Crystal record: Li4Cr3AlO8 (C2)

The starting structure is Materials Project mp-755675.

Method
VASP relaxed the atoms and the lattice in PBE+U, with PBE PAW potentials (Li_sv, O, Al, Cr_pv), a 520 eV cutoff, Gaussian smearing of 0.05 eV, U = 3.7 eV on Cr d and 5×5×5 k-points along the computed cell's own vectors. r2SCAN was run once at that geometry, with no U, from the same starting spins. Its potential for Cr has the 3p shell in the core. The spins are collinear and spin–orbit coupling is left out, so no moment has an orbital part. An atom's moment is the part within a sphere round it, so the atoms' moments needn't add up to the cell's. In a test, such moments on V to Ni lay typically 0.2 to 0.4 μB from measured ordered moments. In a test, a search of spin orders like the one below ended with antiparallel spins for three in four known antiferromagnets, and with parallel ones for seven in eight ferromagnets.

Computing times, on virtual CPUs of a shared Intel Xeon server
Method | k-points | Work | Runs | Total CPU time
PBE+U (VASP) | 5×5×5 | 1 cell of 16 atoms, relaxed | 6 | 44 min
r2SCAN (VASP) | 5×5×5 | 1 cell of 16 atoms, fixed geometry | 1 | 17 min
A total includes any relaxation, mostly from another method's geometry, and further runs for band edges, spin states, other properties or references, whose cells and meshes can differ.

The relaxed crystal lies within 0.1 Å of the higher symmetry C2/m. In a test of crystals so near a higher symmetry, about one in twenty had stopped over 1 meV per atom short of its minimum. The PBE+U formation energy is against the pure elements, each relaxed by the same method but with no U on Cr. It includes the fitted corrections of Wang et al. (2021) that the Materials Project uses: −0.687 eV for each O and −1.999 eV for each Cr. In a test on known compounds, such values lay typically 0.05 eV per atom from measured enthalpies, and over 0.18 in one case of ten. It doesn't show whether the crystal is stable against other compounds.

Structure
The crystal is monoclinic, C2 (No. 5), with a = 10.248 Å, b = 5.842 Å, c = 5.073 Å, β = 109.3°. These and the sites are of the conventional cell, and the computed one has 16 atoms.

Element | Site | Position | Spin moment in PBE+U (μB) | Spin moment in r2SCAN (μB)
Li | 4c | 0.2502, 0.7510, 0.0005 | 0.00 | 0.00
Li | 4c | 0.2506, 0.4987, 0.5042 | 0.00 | 0.00
O | 4c | 0.3887, 0.4990, 0.2450 | 0.00 | 0.00
O | 4c | 0.1142, 0.4988, 0.7418 | −0.01 | 0.00
O | 4c | 0.1112, 0.7606, 0.2355 | 0.00 | 0.00
O | 4c | 0.1104, 0.2418, 0.2351 | −0.01 | 0.01
Al | 2a | 0, 0.0008, 0 | 0.00 | 0.00
Cr | 2b | 0, 0.2463, 1/2 | 2.92 | 2.85
Cr | 2a | 0, 0.5018, 0 | 2.92 | 2.85
Cr | 2b | 0, 0.7510, 1/2 | −2.90 | −2.82

Results
Property | Method and value
Net spin moment of the 16-atom cell | PBE+U gives 3.00 μB, r2SCAN gives 3.00 μB
Formation energy | PBE+U gives −2.574 eV/atom
Volume | PBE+U gives 8.96 Å³ per atom

In PBE+U the state given has antiparallel spins that don't cancel, and a gap at the computed k-points. Its spins started with sizes of 4 μB on Cr. The crystal was first relaxed from a start with parallel spins, and two other patterns of signs were then tried at that geometry. The lower lay 21 meV per atom of Cr below the first state, so it was relaxed in its turn and is the one given. The first had parallel spins, with a net moment of 9.00 μB for this cell. An order that wasn't tried may lie lower. The relaxation kept the symmetry of the atoms and their starting spins. Any distortions of under 0.02 Å were then averaged out.